Crystal record: Tl2K2SeS (Pmc21)

This crystal was modelled from RbKS (Pnma) by replacing Rb by Cs, then replacing Cs by Tl, then making a 1 + 1 superlattice of S and Se (010) planes.

r2SCAN: meta-GGA DFT (VASP), gave the structure
HSE06: hybrid DFT (VASP), at the r2SCAN geometry
PBEsol: plane-wave DFT (GPAW), relaxed for itself

Computing times, on virtual CPUs of a shared Intel Xeon server
Method | k-points | One run
r2SCAN (VASP) | 5×4×3 | not given
r2SCAN (GPAW) | 5×4×3 | 12 min on 8 CPUs
PBEsol (GPAW) | 5×4×3 | 3.8 min on 2 CPUs
rSCAN (VASP) | 5×4×3 | not given
LMBJ (VASP) | 5×4×3 | not given
r2SCAN0 (VASP) | 3×2×2 | not given
HSE06 (VASP) | 3×2×2 | not given
One run is the wall time to compute the 12-atom cell from scratch, at fixed geometry with those k-points, plus any analysis of its bands, orbitals and charges, which differs between methods.

Spin-orbit coupling is left out of the properties listed below, though the crystal holds Tl. The formation energy's elemental references include the S8 molecule.

The crystal is orthorhombic (Pmc21). Its primitive cell in POSCAR format:
Tl2K2SeS
1.0
0 0 -4.9199
0 -7.4399 0
-10.4523 0 0
Se S K Tl
2 2 4 4
Direct
0.75 0.2853 0.5705
0.75 0.7853 0.9295
0.25 0.7111 0.43
0.25 0.2111 0.07
0.75 0.3485 0.8904
0.25 0.6397 0.1173
0.25 0.1397 0.3827
0.75 0.8485 0.6096
0.75 0.5177 0.3431
0.25 0.4977 0.6569
0.25 0.9977 0.8431
0.75 0.0177 0.1569

At 0 K, the machine-learned potential PET-OMat-S finds no imaginary vibration in a supercell of 48 atoms.

Property | r2SCAN | HSE06 | PBEsol
Band gap (eV) | 1.51 | 1.82 | 1.07
Formation energy (eV/atom) | −0.884 | n/a | −0.712
Volume per atom (Å³) | 31.88 | n/a | 30.32
Harmonic-mean electron mass (m_e) | 0.566 | n/a | 0.545

In r2SCAN the gap is indirect; the valence edge is mainly Se p and S p; the conduction edge is mainly Tl p. r2SCAN0 typically makes a semiconductor's gap 0.7 eV too wide. The hybrid r2SCAN0 in the program VASP disagrees on the band gap, giving 2.67 eV.